Orthorhombic Sr2CrGaO5 from first principles

The starting structure is that of Sr2MnGaO5 (Ima2), with Mn replaced by Cr.

Method
VASP relaxed the atoms and the lattice in PBE+U, with PBE PAW potentials (O, Cr_pv, Ga_d, Sr_sv), a 520 eV cutoff, Gaussian smearing of 0.05 eV, U = 3.7 eV on Cr d and 4×4×4 k-points along the computed cell's own vectors. r2SCAN was run once at that geometry, with no U, from the same starting spins. Its potential for Cr has the 3p shell in the core. The spins are collinear and spin–orbit coupling is left out, so no moment has an orbital part. An atom's moment is the part within a sphere round it, so the atoms' moments needn't add up to the cell's. In a test, such moments on V to Ni lay typically 0.2 to 0.4 μB from measured ordered moments. In a test, a search of spin orders like the one below ended with antiparallel spins for three in four known antiferromagnets, and with parallel ones for seven in eight ferromagnets.

Computing times, on virtual CPUs of a shared Intel Xeon server
Method | k-points | Work | Runs | Total CPU time
PBE+U (VASP) | 4×4×4 | 1 cell of 18 atoms, relaxed | 5 | 92 min
r2SCAN (VASP) | 4×4×4 | 1 cell of 18 atoms, fixed geometry | 1 | 41 min
A total includes any relaxation, mostly from another method's geometry, and further runs for band edges, spin states, other properties or references, whose cells and meshes can differ.

The PBE+U formation energy is against the pure elements, each relaxed by the same method but with no U on Cr. It includes the fitted corrections of Wang et al. (2021) that the Materials Project uses: −0.687 eV for each O and −1.999 eV for each Cr. In a test on known compounds, such values lay typically 0.05 eV per atom from measured enthalpies, and over 0.18 in one case of ten. It doesn't show whether the crystal is stable against other compounds.

Results
Property | Method and value
Net spin moment of the 18-atom cell | PBE+U gives 0.00 μB, r2SCAN gives 0.00 μB
Formation energy | PBE+U gives −2.746 eV/atom
Volume | PBE+U gives 13.79 Å³ per atom

In PBE+U the state given has antiparallel spins that cancel, and a gap at the computed k-points. Its spins started with sizes of 4 μB on Cr. The crystal was first relaxed from a start with parallel spins, and one other pattern of signs was then tried at that geometry. That lay 59 meV per atom of Cr below the first state, so it was relaxed in its turn and is the one given. The first had parallel spins, with a net moment of 6.00 μB for this cell. An order that wasn't tried may lie lower. The relaxation kept the symmetry of the atoms and their starting spins. Any distortions of under 0.02 Å were then averaged out.

Structure
The crystal is orthorhombic (Ima2). Its 18-atom cell in JSON:
{"lattice_angstrom": [[0.0, 0.0, 5.6051], [0.0, 5.8342, 0.0], [-7.5907, 2.9171, 2.8025]], "species": ["O", "O", "O", "O", "O", "O", "O", "O", "O", "O", "Cr", "Cr", "Ga", "Ga", "Sr", "Sr", "Sr", "Sr"], "fractional": [[0.1637, 0.1981, 0.7187], [0.8825, 0.8019, 0.2813], [0.3825, 0.4169, 0.2813], [0.6637, 0.5831, 0.7187], [0.2425, 0.2436, 0.0195], [0.262, 0.7564, 0.9805], [0.762, 0.763, 0.9805], [0.7425, 0.237, 0.0195], [0.3847, 0.8932, 0.5], [0.8847, 0.1068, 0.5], [0.0044, 0.0, 0.0], [0.5044, 0.5, 0.0], [0.2173, 0.1753, 0.5], [0.7173, 0.8247, 0.5], [0.6067, 0.1302, 0.7826], [0.3893, 0.8698, 0.2174], [0.8893, 0.4128, 0.2174], [0.1067, 0.5872, 0.7826]]}

Spin moments in μB, in the same order of atoms:
PBE+U: −0.01 −0.01 0.01 0.01 0.00 0.00 0.00 0.00 0.00 0.00 2.90 −2.90 0.00 0.00 0.00 0.00 0.00 0.00
r2SCAN: −0.01 −0.01 0.01 0.01 0.00 0.00 0.00 0.00 0.00 0.00 2.81 −2.81 0.00 0.00 0.00 0.00 0.00 0.00